Crystal record: Sn9Si7 (Cm)

The starting structure is that of GeSi7 (P-43m), with Ge replaced by Sn and half of the Si replaced by Sn in one ordered arrangement.

Method
r2SCAN: meta-GGA DFT (VASP), gave the structure
PET-OMat-S+D3(BJ): machine-learned potential, relaxed for itself

Computing times, on virtual CPUs of a shared Intel Xeon server
Method | k-points | One run
r2SCAN (VASP) | 5×5×2 | not given
r2SCAN (GPAW) | 5×5×2 | 25 min on 8 CPUs
mBJ (VASP) | 5×5×2 | not given
PET-OMat-S+D3(BJ) | n/a | under 1 s on 1 CPU
One run is the wall time to compute the 16-atom cell from scratch, at fixed geometry with those k-points, plus any analysis of its bands, orbitals and charges, which differs between methods.

The hardness isn't simulated, but is estimated as 0.151 times the shear modulus, by Teter's empirical rule. In tests on known covalent crystals, that was typically within 20% of the measured hardness, and at times 50% off. It leaves out the hardening of real samples by alloying, dopants and other defects.

Properties
Method | Formation energy (eV/atom) | Bulk modulus (GPa) | Vickers hardness estimate (GPa) | Shear modulus (GPa)
r2SCAN | 0.150 | n/a | n/a | n/a
PET-OMat-S+D3(BJ) | 0.149 | 52 | 4.7 | 31

Local-orbital LDA in the program CP2K disagrees on the Vickers hardness estimate, giving 6.0 GPa. The tight-binding model GFN1-xTB has no result, as it relaxes the crystal to another structure.

Stability
At 0 K, local-orbital LDA in the program CP2K finds no imaginary vibration at the zone centre. In r2SCAN it is unstable against its elements.

Structure
The crystal is monoclinic (Cm). Its primitive cell in POSCAR format:
Sn9Si7
1.0
4.3018 -4.2914 -0.0072
4.3018 4.2914 -0.0072
-0.0202 0 12.1472
Si Sn
7 9
Direct
0.7543 0.2501 0.128
0.2646 0.2646 0.3843
0.2501 0.7543 0.128
0.7331 0.2624 0.6162
0.4883 0.4883 0.5057
0.2472 0.2472 0.8719
0.2624 0.7331 0.6162
0.4905 0.4905 0.0047
0.0128 0.4932 0.2506
0.4932 0.0128 0.2506
0.7343 0.7343 0.3839
0.0107 0.0107 0.0052
0.0079 0.4889 0.7391
0.4889 0.0079 0.7391
0.7522 0.7522 0.8725
0.0096 0.0096 0.5038